Relaxed structures: SrPtSb

Biaxial strain was applied to SrPtSb in the (0001) plane. Positive strain is tensile. Indices refer to the conventional cell of the ordered crystal (P-6m2). The atoms and the rest of the lattice relaxed, so that the only stress is the imposed one.

SrPtSb (P-6m2), -0.75% biaxial strain in the (0001) plane, relaxed in PBEsol:
{"group": "P-6m2", "cell": {"a": 4.477, "c": 4.484}, "sites": [["Pt", "1d", "1/3", "2/3", 0.5], ["Sb", "1f", "2/3", "1/3", 0.5], ["Sr", "1a", 0, 0, 0]]}

SrPtSb (P-6m2), +0.75% biaxial strain in the (0001) plane, relaxed in PBEsol:
{"group": "P-6m2", "cell": {"a": 4.545, "c": 4.395}, "sites": [["Pt", "1d", "1/3", "2/3", 0.5], ["Sb", "1f", "2/3", "1/3", 0.5], ["Sr", "1a", 0, 0, 0]]}

SrPtSb (P-6m2), +1.5% biaxial strain in the (0001) plane, relaxed in PBEsol:
{"group": "P-6m2", "cell": {"a": 4.578, "c": 4.35}, "sites": [["Pt", "1d", "1/3", "2/3", 0.5], ["Sb", "1f", "2/3", "1/3", 0.5], ["Sr", "1a", 0, 0, 0]]}

SrPtSb (P-6m2), +1.5% biaxial strain in the (0001) plane, other dimensions held, relaxed in PBEsol:
{"group": "P-6m2", "cell": {"a": 4.578, "c": 4.444}, "sites": [["Pt", "1d", "1/3", "2/3", 0.5], ["Sb", "1f", "2/3", "1/3", 0.5], ["Sr", "1a", 0, 0, 0]]}
